Relaxed structures: W5Mo3

In W5Mo3, every Mo atom was replaced by Ti or Nb. Each began in the structure of W5Mo3, and the atoms and the lattice relaxed within its symmetry.

W5Mo3 (R32), relaxed in AM05 (VASP):
{"group": "R32", "cell": {"a": 7.093, "c": 8.683}, "sites": [["Mo", "9e", 0, 0.251, 0.5], ["W", "6c", 0, 0, 0.2507], ["W", "9d", 0, 0.7509, 0]]}

W5Ti3 (R32), relaxed in AM05 (VASP):
{"group": "R32", "cell": {"a": 7.054, "c": 8.803}, "sites": [["Ti", "9e", 0, 0.2545, 0.5], ["W", "6c", 0, 0, 0.2497], ["W", "9d", 0, 0.7471, 0]]}

W5Ti3 (R32), relaxed in r2SCAN (our DFT code):
{"group": "R32", "cell": {"a": 7.094, "c": 8.901}, "sites": [["Ti", "9e", 0, 0.2555, 0.5], ["W", "6c", 0, 0, 0.2499], ["W", "9d", 0, 0.7464, 0]]}

W5Nb3 (R32), relaxed in AM05 (VASP):
{"group": "R32", "cell": {"a": 7.206, "c": 8.818}, "sites": [["Nb", "9e", 0, 0.2482, 0.5], ["W", "6c", 0, 0, 0.2448], ["W", "9d", 0, 0.7469, 0]]}

W5Nb3 (R32), relaxed in r2SCAN (our DFT code):
{"group": "R32", "cell": {"a": 7.258, "c": 8.883}, "sites": [["Nb", "9e", 0, 0.248, 0.5], ["W", "6c", 0, 0, 0.2444], ["W", "9d", 0, 0.7467, 0]]}

W5Ti3 (R32), held on the lattice of W5Mo3, relaxed in PBEsol (our DFT code):
{"group": "R32", "cell": {"a": 7.1, "c": 8.692}, "sites": [["Ti", "9e", 0, 0.2524, 0.5], ["W", "6c", 0, 0, 0.2487], ["W", "9d", 0, 0.7483, 0]]}

W5Ti3 (R32), held on the lattice of W5Mo3, relaxed in AM05 (VASP):
{"group": "R32", "cell": {"a": 7.093, "c": 8.684}, "sites": [["Ti", "9e", 0, 0.2529, 0.5], ["W", "6c", 0, 0, 0.2492], ["W", "9d", 0, 0.7485, 0]]}

W5Ti3 (R32), held on the lattice of W5Mo3, relaxed in r2SCAN (our DFT code):
{"group": "R32", "cell": {"a": 7.135, "c": 8.735}, "sites": [["Ti", "9e", 0, 0.2529, 0.5], ["W", "6c", 0, 0, 0.249], ["W", "9d", 0, 0.7485, 0]]}
